Tetragonal AlSc2InN4 from first principles

AlSc2InN4 was derived from YSc2InN4 (I4/mmm; itself made from YSc3N4 by substitution) by replacing Y by Al.

VASP relaxed the cell in PBEsol, with PBE PAW potentials (N, Al, Sc_sv, In_d), a 520 eV cutoff, Gaussian smearing of 0.02 eV. That geometry also served for all-electron PBE (FLEUR). A copy was also relaxed with the machine-learned potential MACE-MPA-0.

Computing times, on virtual CPUs of a shared server
Method | k-points | One run
PBEsol (VASP) | 8×8×8 | not given
PBE (FLEUR) | 8×8×8 | 4.8 min on 2 CPUs
MACE-MPA-0 | n/a | under 1 s on 1 CPU
One run is the wall time to compute the 8-atom cell from scratch, at fixed geometry with those k-points, plus any analysis of its bands, orbitals and charges, which differs between methods.

The crystal is tetragonal (I4/mmm). Its primitive cell in fractional coordinates:
a, b, c = 5.434, 5.434, 5.434 Å; α, β, γ = 131.82°, 131.82°, 70.51°
N 0 0.5 0.5
N 0.2277 0.2277 0
N 0.5 0 0.5
N 0.7723 0.7723 0
Sc 0.25 0.75 0.5
Sc 0.75 0.25 0.5
Al 0 0 0
In 0.5 0.5 0

Sc has 6 N at 2.22 to 2.23 Å; Al has 6 N at 2.02 to 2.22 Å; In has 6 N at 2.22 to 2.42 Å.

Band gap (eV): PBEsol gives 0.71, PBE gives 0.79
Formation energy (eV/atom): PBEsol gives −1.231, MACE-MPA-0 gives −1.116
Volume per atom (Å³): PBEsol gives 10.91, MACE-MPA-0 gives 11.18
Bulk modulus (GPa): PBEsol gives 209, MACE-MPA-0 gives 203
Harmonic-mean electron mass (m_e): PBEsol gives 0.284, PBE gives 0.309
Harmonic-mean hole mass (m_e): PBEsol gives 0.48, PBE gives 0.49
Shear modulus (GPa): PBEsol gives 143, MACE-MPA-0 gives 130
Highest TO phonon at Γ (cm⁻¹): PBEsol gives 557, MACE-MPA-0 gives 530

In PBEsol the gap is indirect; the valence edge is mainly N p; the conduction edge is mainly Sc d.

At 0 K, PBEsol finds it unstable, with imaginary vibration at the zone centre (down to 64i cm⁻¹).